MoFe2InN (P4/mmm)

This crystal was modelled from MoFe2GaN (P4/mmm) by replacing Ga by In.

Method
We optimised the atoms and lattice with plane-wave r2SCAN in our DFT code, keeping the symmetry. For comparison we relaxed it with PBEsol (our DFT code) and the machine-learned potential SevenNet-l3i5.

Computing times, on virtual CPUs of a shared AMD EPYC server
Method | k-points | One run
r2SCAN (our DFT code) | 10×10×9 | 94 s on 1 CPU
r2SCAN (VASP) | 10×10×9 | not given
PBEsol (our DFT code) | 10×10×9 | 50 s on 1 CPU
r2SCAN+SOC (VASP) | 10×10×9 | not given
mBEEF (VASP) | 10×10×9 | not given
r2SCAN+rVV10 (VASP) | 10×10×9 | not given
HSE06 (VASP) | 6×6×5 | not given
SevenNet-l3i5 | n/a | under 1 s on 1 CPU
PBEsol+DMFT (w2dynamics) | 14×14×14 | not given
One run is the wall time to compute the 5-atom cell from scratch, at fixed geometry with those k-points, plus any analysis of its bands, orbitals and charges, which differs between methods. DMFT's k-points and times are for primitive cells, which can have fewer atoms, and one run covers its bands and all the iterations of its loop.

r2SCAN tends to overstate a metal's moments. The density of states is a broadened average over interpolated bands, and can be 20% or more from the value at the Fermi level itself. Bulk MoFe2InN was computed with parallel spins. At its relaxed geometry under PBEsol, the lower of two antiparallel starts ends about 65 meV per magnetic atom higher, and no other order was tried. That test may not hold for r2SCAN, which finds much larger moments.

Structure
The crystal is tetragonal (P4/mmm). Its primitive cell in extended XYZ format, in Å:
5
Lattice="3.9485 0 0 0 3.9485 0 0 0 4.1144" pbc="T T T"
N 0 0 2.057
Fe 0 1.974 2.057
Fe 1.974 0 2.057
In 1.974 1.974 0
Mo 0 0 0

Properties
Property | r2SCAN | PBEsol | SevenNet-l3i5
Formation energy (eV/atom) | −0.033 | −0.144 | 0.028
Spin moment per atom (μB) | 0.82 | 0.76 | n/a
Volume per atom (Å³) | 12.83 | 12.37 | 12.44
Bulk modulus (GPa) | n/a | 221 | n/a
Density of states at E_F (states/eV per atom) | 0.51 | 0.57 | n/a
Shear modulus (GPa) | n/a | 115 | n/a

It has no band gap in r2SCAN, and the states at the Fermi level are mainly Fe d and Mo d. LDA in the program GPAW has no result, as it didn't converge within the allowed steps. The hybrid HSEsol in our DFT code has no result, as its electronic state failed the program's own checks. Dynamical mean-field theory (PBEsol+DMFT in w2dynamics; U = 7.2 eV and J = 0.82 eV on Fe d; U = 3.7 eV and J = 0.53 eV on Mo d; a static U of 6 eV on N p) describes the paramagnet at 600 K. Such results depend on U and J, and some true Mott insulators stay metals. The paramagnet is a bad metal, in which d electrons of Fe scatter too strongly to form quasiparticles, so it has no mass enhancement. It has unscreened d moments of up to 1.7 μB.

Stability
At 0 K, r2SCAN finds no imaginary vibration at the zone centre, though SevenNet-l3i5 finds it unstable against strain.